Trigonal LuOsH6 from first principles

This crystal was modelled from ThOsH6 (R-3m) by replacing Th by Lu.

How was it computed?
Our DFT code relaxed the cell in r2SCAN, with our DFT code's soft PAW datasets, plane waves to 500 eV, Gaussian smearing of 0.1 eV. That geometry also served for the hybrid HSE06 (our DFT code). A copy was also relaxed with PBEsol (our DFT code).

Computing times, on virtual CPUs of a shared AMD EPYC server
Method | k-points | One run
r2SCAN (our DFT code) | 9×9×9 | 52 s on 1 CPU
r2SCAN (VASP) | 9×9×9 | not given
PBEsol (our DFT code) | 9×9×9 | 30 s on 1 CPU
r2SCAN (our DFT code, second run) | 9×9×9 | 32 s on 1 CPU
SCAN+rVV10 (VASP) | 9×9×9 | not given
r2SCAN+SOC (VASP) | 9×9×9 | not given
HSE06 (our DFT code) | 9×9×9 | 33 s on 8 CPUs
HISS (our DFT code) | 5×5×5 | 67 s on 1 CPU
One run is the wall time to compute the 8-atom cell from scratch, at fixed geometry with those k-points, plus any analysis of its bands, orbitals and charges, which differs between methods.

A machine-learned potential finds that this structure, once disturbed, distorts and gains at least 138 meV per atom. r2SCAN tends to overstate a metal's moments. HSE06 tends to make a metal's bands too wide and its moments too large, so a GGA is often nearer to measurement. The density of states is a broadened average over interpolated bands, and can be 20% or more from the value at the Fermi level itself. The spins were started parallel, and another order may lie lower.

Where are the atoms?
The crystal is trigonal (R-3m). Its primitive cell in POSCAR format:
LuOsH6
1.0
0 -3.8208 2.5585
-2.2158 -3.8208 -1.2793
2.2158 -3.8208 -1.2793
H Os Lu
6 1 1
Direct
0.3979 0.9466 0.3979
0.6021 0.0534 0.6021
0.3979 0.3979 0.9466
0.6021 0.6021 0.0534
0.9466 0.3979 0.3979
0.0534 0.6021 0.6021
0.5 0.5 0.5
0 0 0

What does the calculation predict?
Property | Method and value
Formation energy (eV/atom) | r2SCAN gives −0.168, PBEsol gives −0.167
Spin moment per atom (μB) | r2SCAN gives 0.11, HSE06 gives 0.12, PBEsol gives 0.06
Volume per atom (Å³) | r2SCAN gives 8.12, PBEsol gives 7.67
Bulk modulus (GPa) | PBEsol gives 90
Density of states at E_F (states/eV per atom) | r2SCAN gives 0.11, HSE06 gives 0.04, PBEsol gives 0.37
Highest phonon at Γ (cm⁻¹) | PBEsol gives 2040

It has no band gap in r2SCAN. It has none in HSE06 either.

What is known of its stability?
At 0 K, PBEsol finds it unstable, with imaginary vibration at the zone centre (down to 593i cm⁻¹).